Monoclinic Hg8Te3Se5 from first principles

This crystal was modelled from ZnTe (R-3m) by replacing 62.5% of the Te by Se in an ordered pattern, then replacing Zn by Hg.

Method
The geometry is from rVV10 (our DFT code, 420 eV cutoff) under symmetry constraints. Single-point runs followed with the hybrid HSE06 (our DFT code).

Computing times, on virtual CPUs of a shared AMD EPYC server
Method | k-points | One run
rVV10 (our DFT code) | 4×4×4 | 2.4 min on 2 CPUs
r2SCAN+rVV10 (our DFT code) | 4×4×4 | 71 s on 4 CPUs
B3LYP (our DFT code) | 3×3×3 | 2.5 min on 6 CPUs
HSE06 (our DFT code) | 4×4×4 | 2.4 min on 12 CPUs
One run is the wall time to compute the 16-atom cell from scratch, at fixed geometry with those k-points, plus any analysis of its bands, orbitals and charges, which differs between methods.

An atom moved by 1.3 Å as the cell relaxed, so its bonds may not be those that it was built with. Spin-orbit coupling is left out of the properties listed below, though the crystal holds Hg and Te. The geometry comes from the rVV10 functional, which tends to make lattice constants too large, by up to about 3%.

Properties
Property | Method and value
Band gap (eV) | HSE06 gives 0.43
Formation energy (eV/atom) | rVV10 gives −0.051
Volume per atom (Å³) | rVV10 gives 31.50

r2SCAN+rVV10 in our DFT code disagrees on the band gap, giving 0.93 eV. Local-orbital LDA in the program SIESTA disagrees on the band gap, giving 0.03 eV.

Stability
At 0 K, rVV10 finds a vibration that is very soft or unstable, though r2SCAN+rVV10 in our DFT code finds no imaginary vibration at the zone centre.

Structure
The crystal is monoclinic (Cm). Its primitive cell in extended XYZ format, in Å:
16
Lattice="-0.2809 -5.2008 -6.8181 -4.767 2.7523 -7.0974 4.3636 2.8436 -6.8181" pbc="T T T"
Hg -1.346 0.777 -17.933
Hg -0.237 -2.344 -11.673
Hg -1.92 1.109 -12.376
Hg 1.912 1.377 -11.673
Hg -0.478 2.806 -9.113
Hg 0.546 -0.315 -2.6
Hg -2.669 -0.989 -9.113
Hg 1.319 -0.761 -8.314
Se -0.7 0.404 -15.427
Se -0.38 -2.629 -8.857
Se 2.087 1.643 -8.857
Se -0.295 3.043 -11.932
Se -2.783 -1.266 -11.932
Te -2.552 1.474 -7.719
Te 0.068 -0.039 -5.366
Te 1.955 -1.128 -12.987